Relaxed structures: LiLa2RuO6

One point defect at a time was put into LiLa2RuO6: La vacancy; Li-on-La antisite; H interstitial. The perfect cell has 40 atoms. Its lattice was held, and the atoms relaxed.

A neutral La vacancy in LiLa2RuO6 (P21/c), 40-atom cell, spin-polarized, not the ground state, relaxed in r2SCAN:
39
Lattice="5.5477 5.6482 -0.0018 -5.5477 5.6482 0.0018 5.5421 0 7.8372" pbc="T T T"
Ru 2.774 2.873 0.032
Li 5.503 5.639 0.013
Ru 2.764 8.469 0.042
Li 0.098 5.617 0.061
O 1.142 3.869 0.179
O 1.632 7.035 0.214
O -3.885 6.884 0.293
O 1.213 9.624 0.371
La 0.09 2.582 1.904
O 3.118 2.777 1.889
La -0.022 8.235 1.933
O 3.254 8.667 1.852
La -2.844 5.47 1.981
O -0.443 5.744 2.021
O 5.274 5.758 2.06
O 1.091 9.681 3.564
O 1.528 1.128 3.676
O 0.958 4.013 3.7
O 1.428 6.824 3.66
Li 2.766 2.901 3.887
Ru 0.066 5.633 3.887
Ru 5.491 5.622 3.868
Li 2.786 8.481 3.909
O 4.431 7.21 4.245
O 3.981 10.229 4.242
O 4.423 1.524 4.251
O 4.093 4.471 4.309
O 0.442 5.53 5.815
O 6.02 5.559 5.767
La 5.551 3.055 5.88
La 2.811 5.913 5.897
La 8.396 5.924 5.882
O 2.381 8.336 5.937
La 5.496 8.698 5.905
O 2.383 2.808 5.965
O 9.462 4.329 7.443
O 4.332 1.721 7.529
O 3.83 4.408 7.49
O 4.322 7.336 7.545

A neutral La vacancy in LiLa2RuO6 (P21/c), 40-atom cell, spin-polarized, not the ground state, relaxed in PBEsol:
39
Lattice="5.4921 5.6482 -0.0039 -5.4921 5.6482 0.0039 5.4837 0 7.7642" pbc="T T T"
Ru 2.751 2.868 0.037
Li 5.442 5.639 0.02
Ru 2.734 8.493 0.015
Li 0.102 5.609 0.052
O 1.124 3.836 0.197
O 1.611 7.025 0.222
O -3.821 6.878 0.301
O 1.179 9.626 0.354
La 0.047 2.545 1.908
O 3.129 2.813 1.857
La 0.048 8.16 1.921
O 3.193 8.664 1.865
La -2.83 5.418 1.964
O -0.452 5.737 2.004
O 5.224 5.765 2.025
O 1.069 9.673 3.538
O 1.549 1.115 3.632
O 1.452 6.79 3.635
O 0.933 3.983 3.656
Li 2.738 2.95 3.834
Ru 5.456 5.624 3.842
Ru 0.043 5.625 3.862
Li 2.751 8.462 3.866
O 4.399 1.556 4.209
O 4.414 7.217 4.213
O 3.908 10.233 4.217
O 4.029 4.489 4.285
O 5.967 5.535 5.736
La 5.481 3.09 5.814
O 0.421 5.519 5.777
La 2.782 5.926 5.824
La 8.308 5.989 5.815
La 5.433 8.734 5.843
O 2.342 2.808 5.879
O 2.346 8.311 5.886
O 9.322 4.339 7.348
O 4.293 1.742 7.447
O 3.794 4.437 7.434
O 4.292 7.357 7.466

A neutral Li-on-La antisite in LiLa2RuO6 (P21/c), 40-atom cell, spin-polarized, not the ground state, relaxed in r2SCAN:
40
Lattice="5.5477 5.6482 -0.0018 -5.5477 5.6482 0.0018 5.5421 0 7.8372" pbc="T T T"
Ru 2.78 2.859 0.046
Li 0.112 5.594 0.047
Li 5.481 5.647 0.036
Ru 2.775 8.444 0.004
O 1.158 3.855 0.181
O -3.855 6.866 0.324
O 1.723 6.888 0.378
O 1.208 9.575 0.352
La 0.096 2.601 1.929
O 3.13 2.859 1.871
La 0.037 8.136 1.929
O 3.244 8.544 1.906
La -2.825 5.353 1.969
O -0.444 5.652 2.027
Li 2.888 6.344 1.998
O 4.969 5.823 2.061
O 1.553 6.689 3.538
O 1.055 9.693 3.507
O 1.494 1.095 3.551
O 0.974 3.954 3.741
Li 2.764 2.947 3.877
Ru 0.051 5.599 3.894
Ru 5.469 5.622 3.859
Li 2.801 8.468 3.929
O -1.053 7.187 4.191
O 4.06 4.444 4.343
O 4.417 7.195 4.297
O 3.964 10.191 4.256
O 0.43 5.545 5.808
O 6.019 5.535 5.764
La 5.531 3.071 5.877
La 2.814 5.891 5.895
La 8.365 5.916 5.871
La 5.478 8.703 5.899
O 2.325 2.698 5.951
O 2.369 8.306 5.953
O 9.423 4.333 7.436
O 4.336 1.705 7.484
O 3.849 4.402 7.516
O 4.34 7.344 7.572

A neutral Li-on-La antisite in LiLa2RuO6 (P21/c), 40-atom cell, spin-polarized, not the ground state, relaxed in PBEsol:
40
Lattice="5.4921 5.6482 -0.0039 -5.4921 5.6482 0.0039 5.4837 0 7.7642" pbc="T T T"
Ru 2.749 2.848 0.033
Li 0.111 5.591 0.036
Li 5.422 5.642 0.045
Ru 2.745 8.451 0.005
O 1.129 3.833 0.18
O -3.811 6.853 0.336
O 1.713 6.885 0.375
O 1.177 9.565 0.357
La 0.109 2.57 1.923
O 3.121 2.872 1.853
La 0.036 8.105 1.919
O 3.218 8.554 1.895
La -2.805 5.33 1.953
O -0.449 5.659 1.996
O 4.914 5.84 2.041
Li 2.868 6.293 1.984
O 1.505 1.087 3.519
O 1.561 6.68 3.506
O 1.033 9.688 3.468
O 0.957 3.941 3.697
Li 2.74 2.957 3.836
Ru 5.425 5.625 3.837
Ru 0.04 5.599 3.858
Li 2.759 8.465 3.89
O 4.453 1.562 4.153
O 3.897 10.2 4.214
O 4.001 4.461 4.319
O 4.388 7.203 4.274
O 5.976 5.517 5.725
La 5.465 3.092 5.814
O 0.416 5.543 5.766
La 2.78 5.915 5.825
La 8.302 5.948 5.813
La 5.41 8.741 5.842
O 2.293 2.698 5.892
O 2.331 8.299 5.882
O 9.316 4.342 7.348
O 4.301 1.716 7.413
O 3.791 4.409 7.44
O 4.305 7.349 7.484

A neutral H interstitial in LiLa2RuO6 (P21/c), 40-atom cell, spin-polarized, not the ground state, relaxed in r2SCAN:
41
Lattice="5.5477 5.6482 -0.0018 -5.5477 5.6482 0.0018 5.5421 0 7.8372" pbc="T T T"
Ru -2.774 2.861 0.021
Ru 2.761 2.872 0.021
Li 5.525 5.666 0.005
O 1.191 3.969 0.336
O -3.869 6.918 0.335
O 1.645 6.881 0.331
O 1.176 9.609 0.278
La 0.005 2.555 1.946
O 3.22 2.972 1.89
La -2.836 5.337 1.926
La 0.06 8.213 1.915
O 3.183 8.542 1.928
La 2.676 5.437 1.978
O -0.477 5.786 2.032
O 5.051 5.752 2.035
O 1.529 1.105 3.546
O 1.04 4.075 3.567
O 1.528 6.803 3.625
O 1.042 9.705 3.578
Li 2.746 2.633 3.672
Ru 5.518 5.646 3.927
Ru -0.034 5.679 3.924
Li 2.739 8.497 3.91
O 4.412 1.611 4.278
O 3.922 4.525 4.329
O 4.436 7.247 4.273
O 3.948 10.196 4.265
H 2.887 3.495 5.35
O 2.343 2.827 5.819
O 0.418 5.573 5.821
O 6.004 5.564 5.807
La 5.53 3.116 5.905
La 8.363 5.942 5.907
La 2.805 6.026 5.911
O 2.351 8.444 5.944
La 5.4 8.808 5.876
O 4.342 1.753 7.514
O 3.862 4.486 7.474
O 9.39 4.464 7.504
O 4.325 7.405 7.514
Li 5.527 5.675 7.83

A neutral H interstitial in LiLa2RuO6 (P21/c), 40-atom cell, spin-polarized, not the ground state, relaxed in PBEsol:
41
Lattice="5.4921 5.6482 -0.0039 -5.4921 5.6482 0.0039 5.4837 0 7.7642" pbc="T T T"
Ru -2.736 2.865 0.039
Ru 2.735 2.87 0.01
Li 5.47 5.659 0.006
O 1.152 3.96 0.339
O -3.829 6.906 0.345
O 1.671 6.904 0.288
O 1.168 9.609 0.317
La 0.032 2.51 1.934
O 3.188 2.962 1.888
La -2.82 5.359 1.942
La 0.047 8.195 1.913
O 3.162 8.576 1.901
La 2.629 5.368 1.957
O 4.977 5.747 2.008
O -0.47 5.798 1.984
O 1.522 1.095 3.532
O 1.023 4.055 3.518
O 1.019 9.693 3.54
O 1.544 6.792 3.568
Li 2.715 2.639 3.66
Ru 5.442 5.639 3.899
Ru -0.027 5.676 3.879
Li 2.709 8.501 3.871
O 4.376 1.619 4.238
O 4.391 7.259 4.245
O 3.886 10.206 4.208
O 3.836 4.514 4.31
H 2.878 3.525 5.313
O 2.316 2.833 5.782
La 5.482 3.136 5.836
O 5.939 5.546 5.777
O 0.425 5.57 5.774
La 8.285 5.95 5.821
La 2.777 6.069 5.849
La 5.335 8.835 5.811
O 2.325 8.452 5.863
O 4.305 1.758 7.43
O 3.784 4.465 7.412
O 9.288 4.473 7.417
O 4.306 7.409 7.436
Li 5.467 5.675 7.752
